Relaxed structures: PdZnAl4

Biaxial strain was applied to PdZnAl4 in the (100) plane. Positive strain is tensile. The atoms and the rest of the lattice relaxed, so that the only stress is the imposed one.

PdZnAl4 (I422), -1.2% biaxial strain in the (100) plane, relaxed in PBE (GPAW):
{"group": "I222", "cell": {"a": 4.961, "b": 6.162, "c": 6.302}, "sites": [["Al", "8k", 0.2487, 0.3489, 0.8457], ["Pd", "2b", 0, 0.5, 0.5], ["Zn", "2a", 0, 0, 0]]}

PdZnAl4 (I422), +1.2% biaxial strain in the (100) plane, relaxed in PBE (GPAW):
{"group": "I222", "cell": {"a": 5.081, "b": 6.141, "c": 6.312}, "sites": [["Al", "8k", 0.2476, 0.3488, 0.8445], ["Pd", "2b", 0, 0.5, 0.5], ["Zn", "2a", 0, 0, 0]]}

PdZnAl4 (I422), +2.4% biaxial strain in the (100) plane, relaxed in PBE (GPAW):
{"group": "I222", "cell": {"a": 5.141, "b": 6.073, "c": 6.387}, "sites": [["Al", "8k", 0.2475, 0.3503, 0.8422], ["Pd", "2b", 0, 0.5, 0.5], ["Zn", "2a", 0, 0, 0]]}

PdZnAl4 (I422), +2.4% biaxial strain in the (100) plane, other dimensions held, relaxed in PBE (GPAW):
{"group": "I222", "cell": {"a": 5.141, "b": 6.237, "c": 6.387}, "sites": [["Al", "8k", 0.2482, 0.3483, 0.8446], ["Pd", "2b", 0, 0.5, 0.5], ["Zn", "2a", 0, 0, 0]]}
